Relaxed structures from a DFT study of Co on Ti's site in BaTiO3 (P4mm)

They can include metastable forms and reference structures, such as a clean host or a free molecule. Learned potentials proposed many of the starting structures, and made any amorphous part.

A periodic cell (Ba12CoO36Ti11, charge -1), relaxed in r2SCAN:
60
Lattice="-3.972 -7.944 -4.1134 3.972 -7.944 4.1134 -7.944 3.972 4.1134" pbc="T T T"
Ti -5.924 -5.951 -2.146
Co -1.988 -5.957 -2.06
O -1.986 -11.917 -2.002
O -3.973 -9.938 -2.005
O -5.959 -7.95 -1.996
O -1.987 -7.949 -2.019
O -7.941 -5.961 -2.012
O -3.977 -5.962 -2.02
O -1.985 -3.963 -2.021
Ba -3.966 -7.941 -0.04
Ba -3.964 -3.981 -0.043
Ba -7.99 -3.941 -0.003
O -1.994 -13.902 0.112
O -5.956 -9.933 0.144
O -1.979 -9.928 0.111
O -9.931 -5.966 0.114
O -5.957 -5.954 0.109
O -1.988 -5.958 0.059
O -5.951 -1.985 0.104
O -1.982 -1.986 0.11
Ti -2 -5.966 1.934
Ti -5.96 -9.928 2.008
Ti -1.991 -9.934 1.96
Ti -5.969 -5.96 1.958
Ti -9.936 -5.924 1.969
Ti -6.008 -1.991 1.958
Ti -2.002 -1.984 1.954
O -5.954 -11.921 2.103
O -1.985 -11.908 2.112
O -7.946 -9.93 2.096
O -3.96 -9.928 2.097
O -0.001 -9.925 2.102
O -5.952 -7.935 2.104
O -1.983 -7.933 2.097
O 1.987 -7.937 2.108
O -7.929 -5.962 2.105
O -3.96 -5.959 2.089
O -0.007 -5.959 2.089
O -5.95 -3.971 2.108
O -1.984 -3.978 2.101
O -7.937 -1.986 2.086
O -3.964 -1.989 2.103
O -5.953 0.002 2.109
Ba -7.912 -11.877 4.113
Ba -7.912 -7.985 4.112
Ba -4.013 -7.983 4.11
Ba 0.001 -7.946 4.087
Ba -7.956 -3.967 4.072
Ba -3.976 -3.973 4.09
Ba 0.003 -3.972 4.089
Ba -7.958 -0.008 4.072
Ba -3.978 0 4.089
O -5.956 -9.932 4.22
O -1.984 -5.959 4.218
O -5.954 -5.949 4.219
O -5.962 -1.985 4.219
Ti -5.958 -5.992 6.077
Ti -1.983 -5.96 6.071
Ti -5.961 -1.986 6.072
O -3.963 -5.956 6.216

A periodic cell (Ba12CoO36Ti11, charge -1, atomic moments summing to 2 μB), relaxed in r2SCAN:
60
Lattice="-3.972 -7.944 -4.1134 3.972 -7.944 4.1134 -7.944 3.972 4.1134" pbc="T T T"
Ti -5.928 -5.952 -2.151
O -1.975 -11.893 -2.002
O -3.933 -9.91 -2.004
O -5.949 -7.933 -2.004
O -1.982 -7.868 -2.043
O -7.933 -5.961 -2.013
O -3.968 -5.96 -2.022
O -1.981 -4.052 -2.034
Ba -3.972 -7.935 -0.026
Ba -3.951 -3.983 -0.033
Ba -0.031 -3.98 -0.03
Ba -7.985 -3.946 -0.015
O -1.979 -13.895 0.103
O -5.954 -9.917 0.051
O -1.955 -9.917 0.098
O -9.925 -5.958 0.109
O -5.957 -5.925 0.106
O -5.952 -1.996 0.101
O -1.974 -1.997 0.134
O -1.985 -5.965 0.194
Ti -2.01 -9.928 1.957
Ti -9.954 -5.966 1.964
Ti -5.98 -5.963 1.956
Ti -2.014 -5.968 2.002
Co -9.939 -1.99 2.035
Ti -6.014 -1.999 1.95
Ti -2.025 -1.992 2.021
O -1.975 -11.911 2.105
O 0.034 -9.95 2.116
Ti -5.988 -9.939 2.052
O -3.931 -9.928 2.053
O -1.962 -7.963 2.137
O 1.997 -7.962 2.116
O -5.963 -7.905 2.063
O -3.971 -5.954 2.133
O 0.024 -5.96 2.136
O -7.934 -5.93 2.106
O -5.948 -3.956 2.119
O -1.965 -3.971 2.138
O -7.945 -1.984 2.077
O -3.968 -1.984 2.101
O -5.953 -0.012 2.112
O -5.957 -9.929 3.93
Ba -7.923 -11.895 4.12
Ba -7.913 -7.97 4.119
Ba -4.018 -7.977 4.108
Ba 0.011 -7.957 4.105
Ba -7.97 -3.955 4.077
Ba -3.972 -3.96 4.1
Ba -0.012 -3.958 4.109
Ba -3.969 -0.005 4.09
O -5.959 -5.955 4.239
O -1.988 -5.989 4.221
O -5.982 -1.984 4.23
Ti -5.97 -5.953 6.089
Ti -1.986 -5.972 6.071
Ti -5.982 -1.985 6.078
O -3.967 -5.982 6.226
O -1.993 -4.001 6.172
O -3.997 -1.983 6.172

A periodic cell (Ba12CoO36Ti11, charge -1, atomic moments summing to 3.9 μB), relaxed in r2SCAN:
60
Lattice="-3.972 -7.944 -4.1134 3.972 -7.944 4.1134 -7.944 3.972 4.1134" pbc="T T T"
Ti -5.936 -5.953 -2.162
O -1.978 -11.898 -2.003
O -3.935 -9.917 -2
O -5.971 -7.943 -2.009
O -1.984 -7.879 -2.028
O -7.964 -5.952 -2.007
O -4.063 -5.956 -2.031
O -1.98 -4.034 -2.027
Ba -3.98 -11.9 -0.006
Ba -3.973 -7.938 -0.028
Ba -7.98 -3.96 -0.021
Ba -3.957 -3.99 -0.041
O -2.007 -13.899 0.088
O -5.955 -9.923 0.092
O -1.962 -9.913 0.098
O -9.931 -5.957 0.126
O -5.969 -5.941 0.115
O -5.928 -1.996 0.089
O -1.973 -2.002 0.122
O -1.986 -5.962 0.164
Ti -5.998 -1.999 1.949
Ti -2.012 -9.927 1.962
Ti -9.956 -5.969 1.976
Ti -5.98 -5.959 1.962
Ti -2.012 -5.964 1.984
Co -9.94 -1.991 1.985
Ti -2.026 -1.989 2.001
O -5.967 -11.923 2.077
O -1.999 -11.896 2.101
O -7.954 -9.927 2.081
Ti -5.986 -9.934 2.056
O -3.937 -9.917 2.073
O 0.035 -9.944 2.104
O -1.961 -7.952 2.131
O 1.998 -7.955 2.112
O -5.962 -7.913 2.083
O -3.959 -5.964 2.119
O 0.021 -5.959 2.118
O -7.931 -5.937 2.111
O -5.925 -3.973 2.113
O -1.963 -3.975 2.133
O -7.851 -1.992 2.07
O -3.937 -1.996 2.108
O -5.931 -0.001 2.108
O -5.96 -9.929 4.028
Ba -7.934 -11.91 4.113
Ba -7.93 -7.959 4.109
Ba -4.009 -7.966 4.098
Ba 0.007 -7.957 4.093
Ba -7.968 -3.951 4.07
Ba -3.98 -3.967 4.093
Ba -7.973 -0.018 4.069
Ba -3.974 -0.006 4.09
O -5.956 -5.958 4.239
O -1.987 -5.971 4.225
O -5.961 -1.984 4.24
Ti -5.969 -5.95 6.087
Ti -1.979 -5.972 6.078
Ti -5.981 -1.984 6.088
O -3.964 -5.976 6.224

A periodic cell (Ba12CoO36Ti11, charge +1, atomic moments summing to 1.9 μB), relaxed in r2SCAN:
60
Lattice="-3.972 -7.944 -4.1134 3.972 -7.944 4.1134 -7.944 3.972 4.1134" pbc="T T T"
Ti -6.016 -5.954 -2.171
O -1.975 -11.901 -2.007
O -3.936 -9.9 -2.006
O -5.939 -7.942 -2.017
O -1.967 -7.73 -1.987
O -7.907 -5.952 -2.025
O -3.919 -5.958 -2.043
O -1.972 -4.168 -1.993
Ba -3.973 -7.925 -0.035
Ba -11.891 -3.952 0.008
Ba -7.979 -3.961 -0.022
Ba -3.972 -3.989 -0.029
O -1.985 -13.898 0.093
O -5.962 -9.923 0.094
O -1.981 -9.91 0.09
O -5.956 -5.956 0.115
O -1.986 -5.957 0.128
O -9.924 -5.94 0.147
O -5.953 -1.994 0.095
O -1.966 -2.002 0.078
Ti -5.996 -9.931 1.908
Ti -5.983 -2.001 1.937
Ti -1.998 -1.992 1.929
Ti -2.033 -9.932 1.952
Ti -9.934 -6.075 1.989
Ti -5.982 -5.959 1.955
Ti -2.024 -5.969 1.97
Co -9.952 -1.983 2.012
O -5.959 -11.899 2.108
O -1.969 -11.907 2.099
O 0.052 -9.962 2.107
O -7.93 -9.929 2.097
O -3.96 -9.924 2.09
O 2.001 -7.956 2.108
O -5.963 -7.945 2.108
O -1.959 -7.947 2.112
O -3.957 -5.967 2.103
O 0.037 -5.962 2.108
O -7.952 -5.924 2.114
O -5.948 -3.977 2.111
O -1.961 -3.958 2.108
O -7.915 -1.98 2.074
O -3.96 -1.984 2.083
O -5.944 0.019 2.111
Ba -7.924 -7.962 4.117
Ba -4.004 -7.967 4.093
Ba -0.023 -7.952 4.1
Ba -7.967 -3.955 4.074
Ba -3.984 -3.977 4.059
Ba -0.021 -3.978 4.097
Ba -7.966 -0.03 4.076
Ba -3.978 0.003 4.059
O -1.994 -5.955 4.229
O -5.954 -1.987 4.243
O -5.959 -9.927 4.304
O -5.949 -5.976 4.26
Ti -2.049 -5.974 6.074
Ti -5.989 -5.856 6.097
Ti -5.982 -1.997 6.079
O -3.966 -5.988 6.228

A periodic cell (Ba12CoO36Ti11, charge +1, atomic moments summing to 3.8 μB), relaxed in r2SCAN:
60
Lattice="-3.972 -7.944 -4.1134 3.972 -7.944 4.1134 -7.944 3.972 4.1134" pbc="T T T"
Ti -6.033 -5.959 -2.152
O -1.972 -11.899 -2.01
O -3.91 -9.892 -2.005
O -5.93 -7.931 -2.011
O -7.914 -5.958 -2.017
O -3.894 -5.961 -2.032
Ba -3.969 -7.927 -0.022
Ba -0.041 -7.912 -0.04
Ba -7.965 -3.979 -0.038
Ba -3.964 -3.998 -0.024
Ba -0.046 -4.014 -0.035
O -1.961 -13.898 0.117
O -5.953 -9.918 0.101
O -1.969 -9.904 0.091
O -9.928 -5.952 0.127
O -5.944 -5.945 0.103
O -5.95 -2 0.108
O -1.968 -2.012 0.092
O -1.977 -5.961 0.222
Ti -6 -9.937 1.947
Co -9.983 -1.986 1.869
Ti -6.003 -2.003 1.944
Ti -2.025 -9.928 1.96
Ti -9.95 -6.067 1.972
Ti -5.982 -5.961 1.957
Ti -2.032 -5.969 2.012
Ti -2.02 -1.998 1.96
O -5.966 -11.921 2.095
O -1.961 -11.91 2.103
O 0.054 -9.969 2.117
O -7.927 -9.927 2.103
O -3.945 -9.929 2.089
O -1.954 -7.963 2.142
O 2.001 -7.956 2.112
O -5.963 -7.919 2.093
O -3.965 -5.957 2.135
O 0.058 -5.958 2.148
O -7.948 -5.914 2.107
O -5.943 -3.965 2.115
O -1.95 -3.946 2.14
O -9.909 -3.756 2.054
O -7.919 -1.984 2.073
O -3.938 -1.981 2.09
O -9.918 -0.215 2.054
O -5.946 0.008 2.121
O -5.945 -9.928 4.121
Ba -3.996 -7.954 4.081
Ba -0.023 -7.954 4.11
Ba -7.943 -7.941 4.101
Ba -3.985 -3.961 4.074
Ba -0.022 -3.967 4.113
Ba -3.97 -0.008 4.072
O -1.996 -5.966 4.243
O -5.963 -1.985 4.248
O -5.961 -5.965 4.257
Ti -2.049 -5.978 6.086
Ti -5.992 -5.843 6.092
Ti -5.999 -1.984 6.083
O -3.982 -5.999 6.233
Ba -3.97 -3.973 8.222

A periodic cell (Ba12CoO36Ti11, charge +3, atomic moments summing to 3.8 μB), relaxed in r2SCAN:
60
Lattice="-3.972 -7.944 -4.1134 3.972 -7.944 4.1134 -7.944 3.972 4.1134" pbc="T T T"
Ti -6.165 -5.988 -2.121
O -1.978 -11.932 -2.018
O -3.944 -9.895 -1.98
O -5.915 -7.92 -1.966
O -2.438 -7.447 -2.017
O -3.472 -6.409 -2.013
O -7.965 -5.964 -2.008
O -1.993 -4.015 -2.046
Ba -0.065 -7.92 -0.03
Ba -7.934 -3.988 -0.044
Ba -3.93 -3.997 -0.009
Ba -0.024 -3.981 -0.019
O -5.959 -9.923 0.115
O -1.979 -9.921 0.076
Ba -4.004 -7.975 0.123
O -5.942 -5.946 0.086
O -5.945 -2 0.108
O -1.965 -1.987 0.126
O -1.946 -13.921 0.16
O -9.953 -5.926 0.161
O -1.948 -5.922 0.228
Co -9.694 -1.747 1.8
Ti -6.014 -9.961 1.949
Ti -5.825 -1.985 1.94
Ti -1.999 -9.931 1.957
Ti -9.942 -6.155 1.994
Ti -5.958 -5.94 1.958
Ti -1.975 -5.926 2
Ti -1.915 -1.981 1.973
O -1.879 -11.99 2.121
O -5.969 -11.914 2.119
O -3.92 -9.964 2.095
O 0.045 -9.96 2.098
O -7.935 -9.933 2.101
O -1.955 -7.972 2.12
O 1.975 -7.953 2.075
O -5.989 -7.899 2.1
O -8.022 -5.855 2.104
O -3.993 -5.932 2.113
O -5.987 -3.932 2.107
O -1.955 -3.937 2.149
O -7.999 -1.983 2.054
O -3.971 -1.974 2.091
O -5.986 -0.007 2.121
O 0.048 -5.959 2.151
Ba -3.91 -7.889 4.016
O -5.884 -9.849 4.106
Ba -0.011 -7.963 4.085
Ba -7.972 -7.941 4.075
Ba -3.972 -3.962 4.062
Ba -0.023 -3.982 4.118
Ba -3.979 -0.02 4.09
O -5.976 -5.951 4.214
O -5.985 -1.993 4.229
O -1.994 -5.955 4.251
Ti -6.008 -5.871 6.037
Ti -2.09 -5.98 6.082
Ti -5.996 -2.034 6.06
O -3.992 -5.982 6.205
Ba -4.017 -4.003 8.138

A periodic cell (Ba12CoO36Ti11, charge -3, atomic moments summing to 2.1 μB), relaxed in r2SCAN:
60
Lattice="-3.972 -7.944 -4.1134 3.972 -7.944 4.1134 -7.944 3.972 4.1134" pbc="T T T"
Ti -5.906 -5.962 -2.127
O -1.991 -11.95 -2.01
O -3.968 -9.956 -2.021
O -1.984 -8.047 -2.035
O -5.976 -7.923 -2.015
Co -1.985 -5.959 -2.039
O -7.992 -5.94 -1.994
O -4.073 -5.945 -2.014
Ba -3.959 -7.943 -0.038
Ba -11.9 -3.957 0.014
Ba -7.977 -3.962 0.01
Ba -3.934 -3.988 -0.027
O -2.003 -13.889 0.094
O -1.969 -9.94 0.098
O -9.936 -5.982 0.073
O -5.968 -5.938 0.101
O -5.943 -1.993 0.068
O -1.98 -1.971 0.097
O -1.992 -5.973 0.168
Ti -1.97 -9.939 1.985
Ti -5.955 -5.965 1.988
Ti -1.98 -5.976 1.992
Ti -9.938 -5.925 1.981
Ti -6.006 -1.998 1.966
O -5.962 -11.912 2.06
O -2.011 -11.887 2.116
O 1.985 -11.813 2.085
Ti -5.938 -9.941 2.101
O -3.969 -9.919 2.055
O -0.023 -9.907 2.096
O -5.95 -7.922 2.057
O -2.002 -7.948 2.125
O 1.979 -7.901 2.11
O -7.926 -5.98 2.103
O -3.985 -5.966 2.123
O -0.021 -5.962 2.118
O -5.934 -3.968 2.093
O -1.994 -3.977 2.111
O -7.844 -1.99 2.08
O -3.945 -1.99 2.094
Ti -2.006 -2 2.056
O -5.946 0.009 2.095
O -5.958 -9.928 3.964
Ba -7.913 -7.973 4.118
Ba -4.003 -7.967 4.133
Ba 0.021 -7.953 4.108
Ba -7.953 -3.962 4.075
Ba -3.966 -3.969 4.112
Ba 0.001 -3.969 4.105
O -1.981 -1.977 4.101
Ba -7.971 -0.011 4.082
Ba -3.964 -0.009 4.099
O -1.996 -5.973 4.225
O -5.964 -5.932 4.193
O -5.966 -1.985 4.207
Ti -5.942 -5.992 6.12
Ti -1.963 -5.973 6.104
Ti -5.944 -1.984 6.09
O -3.972 -5.931 6.223
O -3.991 -1.981 6.172

A periodic cell (Ba12CoO36Ti11, charge -2, atomic moments summing to 3 μB), relaxed in r2SCAN:
60
Lattice="-3.972 -7.944 -4.1134 3.972 -7.944 4.1134 -7.944 3.972 4.1134" pbc="T T T"
Ti -5.91 -5.954 -2.142
O -1.978 -11.939 -2.003
O -3.944 -9.948 -2.017
O -1.98 -8.021 -2.028
O -5.963 -7.926 -2.004
O -7.975 -5.955 -2.001
O -4.045 -5.951 -2.017
Co -1.987 -5.96 -2.04
O -5.948 -9.924 -0.002
Ba -3.965 -7.942 -0.03
Ba -7.981 -3.953 -0.006
Ba -3.944 -3.976 -0.028
Ba -0.031 -3.978 -0.029
O -1.997 -13.893 0.104
O -1.961 -9.938 0.108
O -9.932 -5.978 0.09
O -5.965 -5.935 0.108
O -5.945 -1.994 0.089
O -1.975 -1.977 0.123
O -1.99 -5.97 0.174
Ti -1.987 -9.927 1.971
Ti -5.968 -5.958 1.969
Ti -1.995 -5.964 1.992
Ti -9.953 -5.927 1.969
Ti -6.012 -1.988 1.962
O -1.998 -11.903 2.117
O 1.987 -11.839 2.091
Ti -5.963 -9.932 2.086
O -3.951 -9.927 2.052
O -0.003 -9.917 2.102
O -1.988 -7.956 2.13
O -5.947 -7.921 2.057
O 1.988 -7.915 2.115
O -7.917 -5.97 2.104
O -3.973 -5.963 2.125
O -0.003 -5.962 2.121
O -5.939 -3.966 2.103
O -1.983 -3.983 2.122
O -7.877 -1.991 2.081
O -3.952 -1.989 2.098
Ti -2.026 -1.99 2.051
O -5.951 -0.008 2.103
O -5.959 -9.93 3.949
Ba -7.938 -11.901 4.113
Ba -7.923 -7.968 4.108
Ba -4.007 -7.969 4.115
Ba 0.019 -7.958 4.1
Ba -7.958 -3.962 4.079
Ba -3.978 -3.964 4.105
Ba 0.001 -3.963 4.1
Ba -3.975 -0.01 4.099
O -1.991 -5.98 4.226
O -5.963 -5.94 4.215
O -5.972 -1.985 4.215
Ti -5.95 -5.985 6.102
Ti -1.962 -5.962 6.089
Ti -5.965 -1.98 6.079
O -3.969 -5.946 6.221
O -1.988 -3.987 6.169
O -3.978 -1.986 6.167

A periodic cell (Ba12CoO36Ti11, atomic moments summing to 1 μB), relaxed in r2SCAN:
60
Lattice="-3.972 -7.944 -4.1134 3.972 -7.944 4.1134 -7.944 3.972 4.1134" pbc="T T T"
Ti -5.962 -5.964 -2.17
O -1.963 -11.885 -2.01
O -3.94 -9.926 -2.015
O -5.948 -7.947 -2.019
O -1.978 -7.848 -1.984
O -7.899 -5.952 -2.025
O -3.944 -5.957 -2.037
O -1.975 -4.014 -1.981
Ba -3.971 -7.921 -0.065
Ba -3.989 -3.986 -0.056
Ba -7.988 -3.949 -0.01
O -1.985 -13.896 0.085
O -5.957 -9.927 0.072
O -1.98 -9.918 0.095
O -5.957 -5.959 0.11
O -9.915 -5.937 0.115
O -1.988 -5.948 0.061
O -5.961 -1.982 0.097
O -1.975 -1.986 0.088
Ti -5.998 -9.93 1.891
Ti -2.036 -9.941 1.948
Ti -2.04 -5.97 1.933
Ti -6.031 -2 1.945
Ti -2.039 -1.993 1.936
Ti -9.972 -6.003 1.97
Ti -6.009 -5.964 1.95
Co -9.941 -1.989 2.04
O -5.935 -11.887 2.108
O -1.976 -11.896 2.097
O -7.913 -9.925 2.088
O -3.956 -9.917 2.086
O 0.029 -9.924 2.103
O -5.946 -7.956 2.11
O -1.966 -7.928 2.093
O 2.01 -7.948 2.105
O -3.947 -5.958 2.09
O 0.034 -5.953 2.085
O -7.915 -5.947 2.109
O -5.945 -3.969 2.11
O -1.968 -3.973 2.088
O -7.938 -1.977 2.078
O -3.952 -1.986 2.08
O -5.941 0.013 2.106
Ba -7.91 -11.879 4.127
Ba -7.919 -7.98 4.121
Ba -4.014 -7.968 4.1
Ba -0.021 -7.941 4.083
Ba -7.971 -3.969 4.069
Ba -3.99 -3.984 4.073
Ba -0.011 -3.987 4.079
Ba -7.964 -0.009 4.072
Ba -3.994 0.009 4.066
O -5.946 -5.969 4.234
O -1.984 -5.949 4.213
O -5.954 -1.986 4.219
O -5.956 -9.914 4.353
Ti -6.002 -5.978 6.087
Ti -2.029 -5.968 6.063
Ti -5.999 -2.025 6.066
O -3.935 -5.954 6.22

A periodic cell (Ba12CoO36Ti11, atomic moments summing to 2.9 μB), relaxed in r2SCAN:
60
Lattice="-3.972 -7.944 -4.1134 3.972 -7.944 4.1134 -7.944 3.972 4.1134" pbc="T T T"
Ti -6.01 -5.955 -2.146
O -3.852 -5.965 -2.054
O -1.972 -11.896 -2.004
O -3.953 -9.927 -2.01
O -5.939 -7.946 -2.001
O -7.892 -5.961 -2.009
O -1.979 -4.027 -2.037
Ba -3.953 -7.913 -0.051
Ba -3.949 -4.008 -0.05
Ba -7.961 -3.959 -0.015
Ba -0.042 -4.004 -0.041
O -1.963 -13.899 0.114
O -5.953 -9.916 0.095
O -1.969 -9.91 0.097
O -9.922 -5.954 0.112
O -5.929 -5.949 0.096
O -5.957 -1.995 0.113
O -1.982 -2.003 0.115
O -1.972 -5.958 0.227
Co -9.926 -1.989 1.856
Ti -5.991 -9.937 1.959
Ti -2.017 -9.925 1.956
Ti -9.959 -5.975 1.958
Ti -5.99 -5.973 1.954
Ti -2.034 -5.967 2.022
Ti -5.969 -2.01 1.951
Ti -2 -1.996 1.972
O -5.942 -11.92 2.102
O -1.958 -11.918 2.107
O -7.928 -9.927 2.085
O -3.941 -9.93 2.081
O 0.02 -9.932 2.117
O -1.967 -7.959 2.149
O 1.996 -7.955 2.116
O -5.946 -7.926 2.095
O -3.967 -5.952 2.146
O -7.921 -5.948 2.094
O -5.955 -3.962 2.12
O -9.918 -3.912 2.066
O -7.995 -1.982 2.053
O -3.986 -1.98 2.1
O -5.955 0.005 2.124
O 0.039 -5.954 2.151
O -1.978 -3.95 2.151
Ba -7.937 -11.896 4.116
O -5.939 -9.923 4.099
Ba -7.937 -7.958 4.111
Ba -4.002 -7.964 4.102
Ba -0.007 -7.952 4.103
Ba -3.992 -3.964 4.098
Ba -0.012 -3.963 4.103
Ba -7.988 -3.945 4.063
Ba -3.983 -0.007 4.091
O -5.963 -5.957 4.234
O -5.984 -1.986 4.228
O -1.982 -5.964 4.25
Ti -6.005 -5.955 6.074
Ti -2.054 -5.974 6.089
Ti -6.006 -1.994 6.082
O -3.959 -5.961 6.228

A periodic cell (Ba12CoO36Ti11, atomic moments summing to 4.8 μB), relaxed in r2SCAN:
60
Lattice="-3.972 -7.944 -4.1134 3.972 -7.944 4.1134 -7.944 3.972 4.1134" pbc="T T T"
Ti -6.024 -5.959 -2.148
O -1.971 -11.908 -2.01
O -3.945 -9.927 -2.013
O -5.923 -7.925 -1.999
O -1.967 -7.944 -2.026
O -7.914 -5.952 -2.007
O -3.911 -5.954 -2.023
O -1.969 -3.957 -2.023
Ba -3.96 -7.934 -0.038
Ba -7.959 -3.976 -0.021
Ba -3.96 -3.992 -0.029
O -1.973 -13.898 0.118
O -5.948 -9.922 0.1
O -1.977 -9.926 0.118
O -9.928 -5.961 0.101
O -5.941 -5.958 0.113
O -5.947 -1.994 0.107
O -1.978 -1.987 0.115
O -1.983 -5.96 0.178
Ti -5.995 -9.939 1.938
Co -9.993 -2.002 1.881
Ti -2.024 -9.925 1.969
Ti -9.96 -5.967 1.953
Ti -5.984 -5.968 1.966
Ti -2.025 -5.964 1.988
Ti -6 -2.001 1.956
Ti -2.013 -1.997 1.965
O -5.939 -11.901 2.11
O -1.953 -11.922 2.118
O -7.909 -9.925 2.098
O -3.944 -9.931 2.106
O 0.026 -9.93 2.107
O -1.972 -7.951 2.137
O -5.937 -7.939 2.111
O 2.001 -7.937 2.11
O -7.919 -5.96 2.099
O -3.957 -5.96 2.13
O 0.032 -5.956 2.127
O -5.944 -3.965 2.108
O -1.97 -3.956 2.131
O -7.918 -1.987 2.082
O -3.947 -1.979 2.103
O -5.945 0.012 2.108
Ba -3.992 -7.952 4.104
Ba -0.005 -7.951 4.097
Ba -7.965 -7.947 4.084
Ba -7.98 -3.957 4.072
Ba -3.998 -3.971 4.089
Ba -0.001 -3.966 4.091
Ba -7.98 -0.026 4.069
Ba -3.985 -0.005 4.082
O -5.953 -9.927 4.185
O -5.964 -5.952 4.221
O -1.982 -5.953 4.233
O -5.962 -1.984 4.231
Ti -6.006 -5.97 6.071
Ti -2.042 -5.973 6.083
Ti -6.003 -1.995 6.08
O -3.946 -5.949 6.218
Ba -3.989 -3.973 8.2

A periodic cell (Ba12CoO36Ti11, charge +2, atomic moments summing to 2.8 μB), relaxed in r2SCAN:
60
Lattice="-3.972 -7.944 -4.1134 3.972 -7.944 4.1134 -7.944 3.972 4.1134" pbc="T T T"
Ti -6.082 -5.959 -2.141
O -1.97 -11.9 -2.011
O -3.924 -9.893 -2.012
O -5.932 -7.93 -2.013
O -1.947 -7.752 -2.007
O -7.92 -5.953 -2.021
O -3.808 -5.964 -2.013
O -1.956 -4.172 -2.015
Ba -3.979 -7.934 -0.03
Ba -7.964 -3.967 -0.027
Ba -3.978 -3.986 -0.022
O -1.959 -13.895 0.128
O -5.962 -9.926 0.067
O -1.979 -9.919 0.094
O -5.948 -5.957 0.094
O -1.978 -5.96 0.141
O -9.922 -5.938 0.136
O -5.973 -1.989 0.119
O -1.971 -1.996 0.082
Ti -5.999 -9.938 1.875
Ti -5.989 -5.962 1.95
Ti -5.962 -1.998 1.949
Ti -2.006 -1.994 1.937
Ti -2.029 -9.937 1.95
Ti -9.949 -6.067 1.975
Ti -2.033 -5.972 1.977
Co -9.939 -1.989 1.963
O -5.962 -11.9 2.108
O -1.96 -11.918 2.109
O 0.046 -9.968 2.115
O -7.914 -9.925 2.104
O -3.963 -9.933 2.092
O 2 -7.952 2.109
O -5.955 -7.945 2.102
O -1.961 -7.95 2.113
O -3.954 -5.962 2.1
O 0.051 -5.958 2.121
O -7.938 -5.932 2.106
O -5.951 -3.968 2.108
O -1.962 -3.948 2.102
O -7.964 -1.985 2.094
O -3.967 -1.977 2.077
O -5.957 0.019 2.119
Ba -7.938 -11.898 4.113
Ba -7.936 -7.955 4.107
Ba -3.988 -7.954 4.085
Ba -0.036 -7.947 4.098
Ba -7.965 -3.957 4.081
Ba -3.986 -3.976 4.06
Ba -0.03 -3.981 4.088
Ba -7.97 -0.03 4.084
Ba -3.983 -0.005 4.067
O -2.005 -5.952 4.231
O -5.957 -1.986 4.237
O -5.935 -9.934 4.312
O -5.952 -5.977 4.259
Ti -2.073 -5.975 6.076
Ti -5.994 -5.839 6.096
Ti -5.995 -1.985 6.073
O -3.978 -5.983 6.235

A periodic cell (Ba12CoO36Ti11, charge +3, atomic moments summing to 3.6 μB), relaxed in r2SCAN:
60
Lattice="-3.972 -7.944 -4.1134 3.972 -7.944 4.1134 -7.944 3.972 4.1134" pbc="T T T"
Ti -6.095 -5.96 -2.145
O -1.975 -11.897 -2.017
O -3.944 -9.9 -2.015
O -5.913 -7.923 -2.004
O -1.973 -7.787 -2.021
O -7.933 -5.968 -2.017
O -3.762 -5.959 -2.021
O -1.974 -4.137 -2.024
Ba -3.961 -7.931 -0.014
Ba -0.032 -7.939 -0.014
Ba -7.953 -3.976 -0.034
Ba -3.958 -3.988 -0.009
Ba -0.02 -4.004 -0.017
O -1.958 -13.899 0.133
O -5.958 -9.922 0.072
O -1.986 -9.922 0.106
O -5.945 -5.954 0.103
O -9.93 -5.942 0.135
O -5.982 -1.992 0.129
O -1.965 -1.99 0.093
O -1.982 -5.956 0.168
Ti -5.988 -9.934 1.871
Ti -5.956 -5.958 1.95
Co -9.928 -1.987 1.926
Ti -1.919 -1.992 1.939
Ti -2.02 -9.934 1.957
Ti -9.91 -6.059 1.966
Ti -2.005 -5.966 1.988
Ti -5.842 -1.987 1.957
O -5.971 -11.911 2.103
O -1.946 -11.934 2.118
O 0.04 -9.961 2.12
O -7.927 -9.928 2.091
O -3.97 -9.939 2.095
O -1.971 -7.952 2.125
O 1.998 -7.953 2.1
O -5.965 -7.943 2.099
O -3.978 -5.952 2.11
O 0.042 -5.96 2.124
O -7.958 -5.934 2.107
O -5.998 -3.946 2.116
O -1.963 -3.937 2.112
O -8.123 -1.993 2.08
O -3.987 -1.973 2.079
O -6.001 -0.013 2.122
Ba -7.937 -11.893 4.094
Ba -7.949 -7.951 4.096
Ba -3.977 -7.943 4.08
Ba -0.02 -7.938 4.092
Ba -3.974 -3.983 4.063
Ba -0.015 -3.987 4.09
Ba -3.975 0.001 4.073
O -2.003 -5.957 4.236
O -5.973 -1.99 4.226
O -5.949 -9.932 4.279
O -5.96 -5.975 4.257
Ti -2.071 -5.964 6.073
Ti -5.99 -5.853 6.086
Ti -5.985 -1.986 6.062
O -3.981 -5.982 6.235
